Relaxed structures: TiNb2N3

In TiNb2N3, every Ti atom was replaced by Mo or Hf. Each began in the structure of TiNb2N3, and the atoms and the lattice relaxed within its symmetry.

MoNb2N3 (P-3m1), unstable to distortion according to a learned potential, relaxed in PBEsol (VASP):
{"group": "P-3m1", "cell": {"a": 3.088, "c": 7.476}, "sites": [["Mo", "1a", 0, 0, 0], ["N", "1b", 0, 0, 0.5], ["N", "2d", "1/3", "2/3", 0.1656], ["Nb", "2d", "1/3", "2/3", 0.6636]]}

HfNb2N3 (P-3m1), held on the lattice of TiNb2N3, relaxed in PBEsol (VASP):
{"group": "P-3m1", "cell": {"a": 3.035, "c": 7.596}, "sites": [["Hf", "1a", 0, 0, 0], ["N", "1b", 0, 0, 0.5], ["N", "2d", "1/3", "2/3", 0.1671], ["Nb", "2d", "1/3", "2/3", 0.6658]]}
